Relaxed structures: Ti2InS

In Ti2InS, one Ti atom in 14 was replaced by Zr or Hf. All runs used one cell of 28 atoms, in which the atoms and the lattice relaxed.

Ti2InS (R-3m), relaxed in PBEsol:
{"group": "R-3m", "cell": {"a": 3.369, "c": 21.109}, "sites": [["In", "3a", 0, 0, 0], ["S", "3b", 0, 0, 0.5], ["Ti", "6c", 0, 0, 0.2271]]}

Ti2InS (R-3m), relaxed in HSE06:
{"group": "R-3m", "cell": {"a": 3.379, "c": 21.273}, "sites": [["In", "3a", 0, 0, 0], ["S", "3b", 0, 0, 0.5], ["Ti", "6c", 0, 0, 0.2261]]}

Ti2InS (R-3m), relaxed in HISS:
{"group": "R-3m", "cell": {"a": 3.367, "c": 21.192}, "sites": [["In", "3a", 0, 0, 0], ["S", "3b", 0, 0, 0.5], ["Ti", "6c", 0, 0, 0.2259]]}

Zr substituting for Ti in Ti2InS (R-3m), 1 in 14, relaxed in r2SCAN:
{"group": "R3", "cell": {"a": 9.05, "c": 21.334}, "sites": [["In", "3a", 0, 0, 0.7147], ["In", "9b", 0.0476, 0.8094, 0.3802], ["In", "9b", 0.123, 0.4015, 0.7162], ["S", "3a", 0, 0, 0.2113], ["S", "9b", 0.0506, 0.8061, 0.8814], ["S", "9b", 0.1419, 0.4291, 0.2129], ["Ti", "3a", 0, 0, 0.4862], ["Ti", "9b", 0.0438, 0.8096, 0.6071], ["Ti", "9b", 0.0494, 0.811, 0.1513], ["Ti", "9b", 0.1441, 0.4338, 0.9401], ["Ti", "9b", 0.1489, 0.4323, 0.4895], ["Zr", "3a", 0, 0, 0.9519]]}

Zr substituting for Ti in Ti2InS (R-3m), 1 in 14, relaxed in PBEsol:
{"group": "R3", "cell": {"a": 8.964, "c": 21.138}, "sites": [["In", "3a", 0, 0, 0.5711], ["In", "9b", 0.0539, 0.2615, 0.2362], ["In", "9b", 0.1424, 0.7139, 0.5721], ["S", "3a", 0, 0, 0.0739], ["S", "9b", 0.0461, 0.2375, 0.7393], ["S", "9b", 0.1391, 0.7172, 0.0714], ["Ti", "3a", 0, 0, 0.7992], ["Ti", "9b", 0.0441, 0.2336, 0.0123], ["Ti", "9b", 0.0499, 0.235, 0.463], ["Ti", "9b", 0.1429, 0.7108, 0.3453], ["Ti", "9b", 0.1448, 0.7166, 0.8006], ["Zr", "3a", 0, 0, 0.3355]]}

Zr substituting for Ti in Ti2InS (R-3m), 1 in 14, relaxed in HSE06:
{"group": "R3", "cell": {"a": 8.999, "c": 21.278}, "sites": [["In", "3a", 0, 0, 0.7143], ["In", "9b", 0.0466, 0.8083, 0.3803], ["In", "9b", 0.1238, 0.4021, 0.7162], ["S", "3a", 0, 0, 0.2115], ["S", "9b", 0.0508, 0.8056, 0.8813], ["S", "9b", 0.1412, 0.4291, 0.2129], ["Ti", "3a", 0, 0, 0.4874], ["Ti", "9b", 0.0431, 0.8094, 0.6059], ["Ti", "9b", 0.0503, 0.8119, 0.1527], ["Ti", "9b", 0.1438, 0.4342, 0.939], ["Ti", "9b", 0.1492, 0.433, 0.4904], ["Zr", "3a", 0, 0, 0.9505]]}

Zr substituting for Ti in Ti2InS (R-3m), 1 in 14, relaxed in HISS:
{"group": "R3", "cell": {"a": 8.962, "c": 21.212}, "sites": [["In", "3a", 0, 0, 0.5716], ["In", "9b", 0.0565, 0.2684, 0.2361], ["In", "9b", 0.1401, 0.7124, 0.5721], ["S", "3a", 0, 0, 0.0745], ["S", "9b", 0.0448, 0.2377, 0.74], ["S", "9b", 0.1388, 0.718, 0.0705], ["Ti", "3a", 0, 0, 0.7984], ["Ti", "9b", 0.0412, 0.2309, 0.0135], ["Ti", "9b", 0.0494, 0.232, 0.4617], ["Ti", "9b", 0.1432, 0.7089, 0.3469], ["Ti", "9b", 0.1457, 0.717, 0.7997], ["Zr", "3a", 0, 0, 0.3341]]}

Hf substituting for Ti in Ti2InS (R-3m), 1 in 14, relaxed in r2SCAN:
{"group": "R3", "cell": {"a": 9.03, "c": 21.366}, "sites": [["Hf", "3a", 0, 0, 0.9492], ["In", "3a", 0, 0, 0.7143], ["In", "9b", 0.0483, 0.8107, 0.3804], ["In", "9b", 0.129, 0.41, 0.7159], ["S", "3a", 0, 0, 0.2121], ["S", "9b", 0.0497, 0.8071, 0.8808], ["S", "9b", 0.1422, 0.4291, 0.2136], ["Ti", "3a", 0, 0, 0.4868], ["Ti", "9b", 0.0449, 0.809, 0.6075], ["Ti", "9b", 0.0491, 0.8102, 0.1522], ["Ti", "9b", 0.144, 0.4322, 0.9404], ["Ti", "9b", 0.1464, 0.4304, 0.4884]]}

Hf substituting for Ti in Ti2InS (R-3m), 1 in 14, relaxed in PBEsol:
{"group": "R3", "cell": {"a": 8.948, "c": 21.163}, "sites": [["Hf", "3a", 0, 0, 0.9483], ["In", "3a", 0, 0, 0.7144], ["In", "9b", 0.0478, 0.8101, 0.3805], ["In", "9b", 0.1305, 0.4118, 0.716], ["S", "3a", 0, 0, 0.2124], ["S", "9b", 0.0498, 0.8067, 0.8806], ["S", "9b", 0.1422, 0.4292, 0.2136], ["Ti", "3a", 0, 0, 0.4869], ["Ti", "9b", 0.0451, 0.8092, 0.6073], ["Ti", "9b", 0.0495, 0.8108, 0.1525], ["Ti", "9b", 0.1436, 0.4316, 0.9404], ["Ti", "9b", 0.1463, 0.4303, 0.4885]]}

Hf substituting for Ti in Ti2InS (R-3m), 1 in 14, relaxed in HSE06:
{"group": "R3", "cell": {"a": 8.984, "c": 21.308}, "sites": [["Hf", "3a", 0, 0, 0.0915], ["In", "3a", 0, 0, 0.8568], ["In", "9b", 0.0475, 0.8099, 0.5233], ["In", "9b", 0.1283, 0.4085, 0.859], ["S", "3a", 0, 0, 0.3548], ["S", "9b", 0.0502, 0.8066, 0.0236], ["S", "9b", 0.1413, 0.4291, 0.3563], ["Ti", "3a", 0, 0, 0.6309], ["Ti", "9b", 0.0439, 0.8086, 0.749], ["Ti", "9b", 0.05, 0.8109, 0.2963], ["Ti", "9b", 0.1439, 0.4328, 0.0821], ["Ti", "9b", 0.1473, 0.4315, 0.6324]]}

Hf substituting for Ti in Ti2InS (R-3m), 1 in 14, relaxed in HISS:
{"group": "R3", "cell": {"a": 8.947, "c": 21.245}, "sites": [["Hf", "3a", 0, 0, 0.9074], ["In", "3a", 0, 0, 0.1434], ["In", "9b", 0.0539, 0.2618, 0.8076], ["In", "9b", 0.1426, 0.7139, 0.1434], ["S", "3a", 0, 0, 0.6459], ["S", "9b", 0.0449, 0.2377, 0.3108], ["S", "9b", 0.1402, 0.7174, 0.6424], ["Ti", "3a", 0, 0, 0.3692], ["Ti", "9b", 0.0429, 0.2319, 0.5849], ["Ti", "9b", 0.0492, 0.2335, 0.034], ["Ti", "9b", 0.1421, 0.7096, 0.918], ["Ti", "9b", 0.1437, 0.7164, 0.3704]]}
